Tetragonal V4CrMn3 from first principles

The starting structure is a calculated one from the Alexandria database (agm006003322).

How was it computed?
The geometry is from r2SCAN (our DFT code, 500 eV cutoff) under symmetry constraints. Single-point runs followed with the hybrid HSE06 (our DFT code). Values from PBEsol (our DFT code) and the machine-learned potential SevenNet-0 follow a separate relaxation.

Computing times, on virtual CPUs of a shared AMD EPYC server
Method | k-points | One run
r2SCAN (our DFT code) | 12×12×3 | 40 s on 1 CPU
r2SCAN (VASP) | 12×12×3 | not given
PBEsol (our DFT code) | 12×12×3 | 34 s on 1 CPU
r2SCAN (our DFT code, second run) | 12×12×3 | 31 s on 1 CPU
HSE06 (our DFT code) | 11×11×3 | 88 s on 6 CPUs
SevenNet-0 | n/a | under 1 s on 1 CPU
One run is the wall time to compute the 8-atom cell from scratch, at fixed geometry with those k-points, plus any analysis of its bands, orbitals and charges, which differs between methods.

The properties listed below are for a state with no moment on Cr or Mn. The formation energy's elemental references include antiferromagnetic fcc Mn. HSE06 tends to make a metal's bands too wide and its moments too large, so a GGA is often nearer to measurement. The density of states is a broadened average over interpolated bands, and can be 20% or more from the value at the Fermi level itself.

Where are the atoms?
The crystal is tetragonal (P4/mmm). Its primitive cell in extended XYZ format, in Å:
8
Lattice="2.8623 0 0 0 2.8623 0 0 0 11.4782" pbc="T T T"
V 0 0 1.453
V 0 0 10.025
V 0 0 4.31
V 0 0 7.168
Cr 1.431 1.431 0
Mn 1.431 1.431 5.739
Mn 1.431 1.431 2.895
Mn 1.431 1.431 8.583

What does the calculation predict?
Property | Method and value
Formation energy (eV/atom) | r2SCAN gives −0.109, PBEsol gives −0.271, SevenNet-0 gives −0.234
Volume per atom (Å³) | r2SCAN gives 11.75, PBEsol gives 11.55, SevenNet-0 gives 11.93
Bulk modulus (GPa) | PBEsol gives 258
Density of states at E_F (states/eV per atom) | r2SCAN gives 0.58, HSE06 gives 0.44, PBEsol gives 0.63
Shear modulus (GPa) | PBEsol gives 109
Debye temperature from elasticity (K) | PBEsol gives 561
Highest phonon at Γ (cm⁻¹) | PBEsol gives 375, SevenNet-0 gives 303

It has no band gap in r2SCAN, and the states at the Fermi level are mainly Mn d, Cr d and V d. It has none in HSE06 either.

What is known of its stability?
At 0 K, PBEsol finds no imaginary vibration at the zone centre, though SevenNet-0 finds it unstable, with imaginary vibration at the zone centre (down to 38i cm⁻¹).